Crystal record: WCrAl10 (P312)

WCrAl10 was modelled from WMoAl10 (P312; itself made from MoAl5 by substitution) by replacing Mo by Cr.

Method
Structure relaxed by PBE in the program VASP. Relaxed separately: the machine-learned potential SevenNet-l3i5, r2SCAN (our DFT code) and LDA (our DFT code).

Computing times, on virtual CPUs of a shared Intel Xeon (Granite Rapids) server
Method | k-points | One run
PBE (VASP) | 8×8×4 | not given
LDA (our DFT code) | 8×8×4 | 18 s on 1 CPU
r2SCAN (our DFT code) | 8×8×4 | 42 s on 1 CPU
SevenNet-l3i5 | n/a | under 1 s on 1 CPU
One run is the wall time to compute the 12-atom cell from scratch, at fixed geometry with those k-points, plus any analysis of its bands, orbitals and charges, which differs between methods.

The density of states is a broadened average over interpolated bands, and can be 20% or more from the value at the Fermi level itself. The properties listed below are for a state with no moment on Cr.

Structure
The crystal is trigonal (P312). Its primitive cell in extended XYZ format, in Å:
12
Lattice="4.8725 0 0 -2.4363 4.2197 0 0 0 8.8214" pbc="T T T"
Al 0.779 4.208 6.65
Al -1.598 2.79 6.65
Al 1.598 2.79 2.171
Al 0 0 4.411
Al -0.779 4.208 2.171
Al 2.436 1.407 0
Al 0.819 1.441 6.65
Al 0 0 0
Al 0 2.813 4.411
Al -0.819 1.441 2.171
Cr 0 2.813 0
W 2.436 1.407 4.411

Properties
Property | Method and value
Formation energy (eV/atom) | PBE gives −0.131, SevenNet-l3i5 gives −0.169, r2SCAN gives −0.125, LDA gives −0.135
Volume per atom (Å³) | PBE gives 15.11, SevenNet-l3i5 gives 15.20, r2SCAN gives 14.75, LDA gives 14.43
Bulk modulus (GPa) | SevenNet-l3i5 gives 117
Density of states within 0.4 eV of E_F (states/eV per atom) | PBE gives 0.25, r2SCAN gives 0.22, LDA gives 0.24

It has no band gap in PBE.

Stability
At 0 K, SevenNet-l3i5 finds no imaginary vibration in a supercell of 48 atoms.